Relaxed structures: Sr4CrFeO6

A uniaxial stress strained Sr4CrFeO6 along [001]. Positive strain is tensile. Indices refer to the conventional cell of the ordered crystal (C2/m). The atoms and the rest of the lattice relaxed, so that the only stress is the imposed one.

Sr4CrFeO6 (C2/m), spin-polarized, relaxed in r2SCAN (VASP):
{"group": "C2/m", "cell": {"a": 5.274, "b": 12.958, "c": 5.273, "beta": 95.65}, "sites": [["Cr", "2a", 0, 0, 0], ["Fe", "2d", 0, 0.5, 0.5], ["O", "4g", 0, 0.1566, 0], ["O", "4h", 0, 0.3432, 0.5], ["O", "4i", 0.2485, 0.5, 0.251], ["Sr", "4g", 0, 0.3502, 0], ["Sr", "4h", 0, 0.1493, 0.5]]}

Sr4CrFeO6 (C2/m), spin-polarized, relaxed in PBEsol (Quantum ESPRESSO) (doubtful):
{"group": "C2/m", "cell": {"a": 5.168, "b": 12.688, "c": 5.167, "beta": 92.46}, "sites": [["Cr", "2a", 0, 0, 0], ["Fe", "2d", 0, 0.5, 0.5], ["O", "4g", 0, 0.1567, 0], ["O", "4h", 0, 0.3461, 0.5], ["O", "4i", 0.245, 0.5, 0.2564], ["Sr", "4g", 0, 0.3523, 0], ["Sr", "4h", 0, 0.1486, 0.5]]}

Sr4CrFeO6 (C2/m), spin-polarized, relaxed in vdW-DF2 (VASP) (doubtful):
{"group": "C2/m", "cell": {"a": 5.366, "b": 13.097, "c": 5.363, "beta": 94.79}, "sites": [["Cr", "2a", 0, 0, 0], ["Fe", "2d", 0, 0.5, 0.5], ["O", "4g", 0, 0.1576, 0], ["O", "4h", 0, 0.3468, 0.5], ["O", "4i", 0.2484, 0.5, 0.2546], ["Sr", "4g", 0, 0.3514, 0], ["Sr", "4h", 0, 0.1493, 0.5]]}

Sr4CrFeO6 (C2/m), -1.6% uniaxial strain along [001], spin-polarized, relaxed in r2SCAN (VASP):
{"group": "C2/m", "cell": {"a": 5.296, "b": 13.026, "c": 5.181, "beta": 95.67}, "sites": [["Cr", "2a", 0, 0, 0], ["Fe", "2d", 0, 0.5, 0.5], ["O", "4g", 0, 0.1562, 0], ["O", "4h", 0, 0.3428, 0.5], ["O", "4i", 0.2477, 0.5, 0.2515], ["Sr", "4g", 0, 0.35, 0], ["Sr", "4h", 0, 0.1496, 0.5]]}

Sr4CrFeO6 (C2/m), -1.6% uniaxial strain along [001], spin-polarized, relaxed in PBEsol (Quantum ESPRESSO) (doubtful):
{"group": "C2/m", "cell": {"a": 5.192, "b": 12.732, "c": 5.077, "beta": 92.7}, "sites": [["Cr", "2a", 0, 0, 0], ["Fe", "2d", 0, 0.5, 0.5], ["O", "4g", 0, 0.1565, 0], ["O", "4h", 0, 0.3464, 0.5], ["O", "4i", 0.2459, 0.5, 0.2569], ["Sr", "4g", 0, 0.3525, 0], ["Sr", "4h", 0, 0.1489, 0.5]]}

Sr4CrFeO6 (C2/m), -1.6% uniaxial strain along [001], spin-polarized, relaxed in vdW-DF2 (VASP) (doubtful):
{"group": "C2/m", "cell": {"a": 5.409, "b": 13.158, "c": 5.232, "beta": 94.96}, "sites": [["Cr", "2a", 0, 0, 0], ["Fe", "2d", 0, 0.5, 0.5], ["O", "4g", 0, 0.1574, 0], ["O", "4h", 0, 0.347, 0.5], ["O", "4i", 0.2489, 0.5, 0.255], ["Sr", "4g", 0, 0.3514, 0], ["Sr", "4h", 0, 0.1495, 0.5]]}

Sr4CrFeO6 (C2/m), -0.8% uniaxial strain along [001], spin-polarized, relaxed in r2SCAN (VASP):
{"group": "C2/m", "cell": {"a": 5.283, "b": 13.001, "c": 5.223, "beta": 95.62}, "sites": [["Cr", "2a", 0, 0, 0], ["Fe", "2d", 0, 0.5, 0.5], ["O", "4g", 0, 0.1563, 0], ["O", "4h", 0, 0.3428, 0.5], ["O", "4i", 0.2477, 0.5, 0.2513], ["Sr", "4g", 0, 0.3501, 0], ["Sr", "4h", 0, 0.1495, 0.5]]}

Sr4CrFeO6 (C2/m), -0.8% uniaxial strain along [001], spin-polarized, relaxed in PBEsol (Quantum ESPRESSO) (doubtful):
{"group": "C2/m", "cell": {"a": 5.18, "b": 12.712, "c": 5.118, "beta": 92.58}, "sites": [["Cr", "2a", 0, 0, 0], ["Fe", "2d", 0, 0.5, 0.5], ["O", "4g", 0, 0.1566, 0], ["O", "4h", 0, 0.3462, 0.5], ["O", "4i", 0.2456, 0.5, 0.2567], ["Sr", "4g", 0, 0.3524, 0], ["Sr", "4h", 0, 0.1487, 0.5]]}

Sr4CrFeO6 (C2/m), -0.8% uniaxial strain along [001], spin-polarized, relaxed in vdW-DF2 (VASP) (doubtful):
{"group": "C2/m", "cell": {"a": 5.395, "b": 13.137, "c": 5.275, "beta": 94.92}, "sites": [["Cr", "2a", 0, 0, 0], ["Fe", "2d", 0, 0.5, 0.5], ["O", "4g", 0, 0.1575, 0], ["O", "4h", 0, 0.347, 0.5], ["O", "4i", 0.2488, 0.5, 0.2549], ["Sr", "4g", 0, 0.3514, 0], ["Sr", "4h", 0, 0.1495, 0.5]]}

Sr4CrFeO6 (C2/m), +0.8% uniaxial strain along [001], spin-polarized, relaxed in r2SCAN (VASP):
{"group": "C2/m", "cell": {"a": 5.262, "b": 12.942, "c": 5.307, "beta": 95.6}, "sites": [["Cr", "2a", 0, 0, 0], ["Fe", "2d", 0, 0.5, 0.5], ["O", "4g", 0, 0.1567, 0], ["O", "4h", 0, 0.3432, 0.5], ["O", "4i", 0.2483, 0.5, 0.2507], ["Sr", "4g", 0, 0.3503, 0], ["Sr", "4h", 0, 0.1492, 0.5]]}

Sr4CrFeO6 (C2/m), +0.8% uniaxial strain along [001], spin-polarized, relaxed in PBEsol (Quantum ESPRESSO) (doubtful):
{"group": "C2/m", "cell": {"a": 5.159, "b": 12.669, "c": 5.2, "beta": 92.31}, "sites": [["Cr", "2a", 0, 0, 0], ["Fe", "2d", 0, 0.5, 0.5], ["O", "4g", 0, 0.1568, 0], ["O", "4h", 0, 0.3461, 0.5], ["O", "4i", 0.2452, 0.5, 0.2563], ["Sr", "4g", 0, 0.3524, 0], ["Sr", "4h", 0, 0.1484, 0.5]]}

Sr4CrFeO6 (C2/m), +0.8% uniaxial strain along [001], spin-polarized, relaxed in vdW-DF2 (VASP) (doubtful):
{"group": "C2/m", "cell": {"a": 5.367, "b": 13.097, "c": 5.359, "beta": 94.81}, "sites": [["Cr", "2a", 0, 0, 0], ["Fe", "2d", 0, 0.5, 0.5], ["O", "4g", 0, 0.1576, 0], ["O", "4h", 0, 0.3468, 0.5], ["O", "4i", 0.2485, 0.5, 0.2547], ["Sr", "4g", 0, 0.3513, 0], ["Sr", "4h", 0, 0.1493, 0.5]]}

Sr4CrFeO6 (C2/m), +1.6% uniaxial strain along [001], spin-polarized, relaxed in r2SCAN (VASP):
{"group": "C2/m", "cell": {"a": 5.252, "b": 12.921, "c": 5.348, "beta": 95.54}, "sites": [["Cr", "2a", 0, 0, 0], ["Fe", "2d", 0, 0.5, 0.5], ["O", "4g", 0, 0.1568, 0], ["O", "4h", 0, 0.3434, 0.5], ["O", "4i", 0.2484, 0.5, 0.2505], ["Sr", "4g", 0, 0.3504, 0], ["Sr", "4h", 0, 0.1491, 0.5]]}

Sr4CrFeO6 (C2/m), +1.6% uniaxial strain along [001], spin-polarized, relaxed in PBEsol (Quantum ESPRESSO) (doubtful):
{"group": "C2/m", "cell": {"a": 5.158, "b": 12.614, "c": 5.241, "beta": 91.92}, "sites": [["Cr", "2a", 0, 0, 0], ["Fe", "2d", 0, 0.5, 0.5], ["O", "4g", 0, 0.157, 0], ["O", "4h", 0, 0.3469, 0.5], ["O", "4i", 0.2466, 0.5, 0.2553], ["Sr", "4g", 0, 0.3527, 0], ["Sr", "4h", 0, 0.1476, 0.5]]}

Sr4CrFeO6 (C2/m), +1.6% uniaxial strain along [001], spin-polarized, relaxed in vdW-DF2 (VASP) (doubtful):
{"group": "C2/m", "cell": {"a": 5.354, "b": 13.079, "c": 5.401, "beta": 94.73}, "sites": [["Cr", "2a", 0, 0, 0], ["Fe", "2d", 0, 0.5, 0.5], ["O", "4g", 0, 0.1576, 0], ["O", "4h", 0, 0.3466, 0.5], ["O", "4i", 0.2482, 0.5, 0.2546], ["Sr", "4g", 0, 0.3514, 0], ["Sr", "4h", 0, 0.1493, 0.5]]}

Sr4CrFeO6 (C2/m), +1.6% uniaxial strain along [001], other dimensions held, spin-polarized, relaxed in r2SCAN (VASP):
{"group": "C2/m", "cell": {"a": 5.272, "b": 12.964, "c": 5.357, "beta": 95.65}, "sites": [["Cr", "2a", 0, 0, 0], ["Fe", "2d", 0, 0.5, 0.5], ["O", "4g", 0, 0.1566, 0], ["O", "4h", 0, 0.3436, 0.5], ["O", "4i", 0.2485, 0.5, 0.2506], ["Sr", "4g", 0, 0.3503, 0], ["Sr", "4h", 0, 0.1491, 0.5]]}

Sr4CrFeO6 (C2/m), +1.6% uniaxial strain along [001], other dimensions held, spin-polarized, relaxed in PBEsol (Quantum ESPRESSO) (doubtful):
{"group": "C2/m", "cell": {"a": 5.168, "b": 12.69, "c": 5.249, "beta": 92.5}, "sites": [["Cr", "2a", 0, 0, 0], ["Fe", "2d", 0, 0.5, 0.5], ["O", "4g", 0, 0.1567, 0], ["O", "4h", 0, 0.3463, 0.5], ["O", "4i", 0.2446, 0.5, 0.2566], ["Sr", "4g", 0, 0.3523, 0], ["Sr", "4h", 0, 0.1483, 0.5]]}

Sr4CrFeO6 (C2/m), +1.6% uniaxial strain along [001], other dimensions held, spin-polarized, relaxed in vdW-DF2 (VASP) (doubtful):
{"group": "C2/m", "cell": {"a": 5.323, "b": 13.221, "c": 5.408, "beta": 93.12}, "sites": [["Cr", "2a", 0, 0, 0], ["Fe", "2d", 0, 0.5, 0.5], ["O", "4g", 0, 0.1574, 0], ["O", "4h", 0, 0.3471, 0.5], ["O", "4i", 0.2488, 0.5, 0.2545], ["Sr", "4g", 0, 0.3513, 0], ["Sr", "4h", 0, 0.1489, 0.5]]}
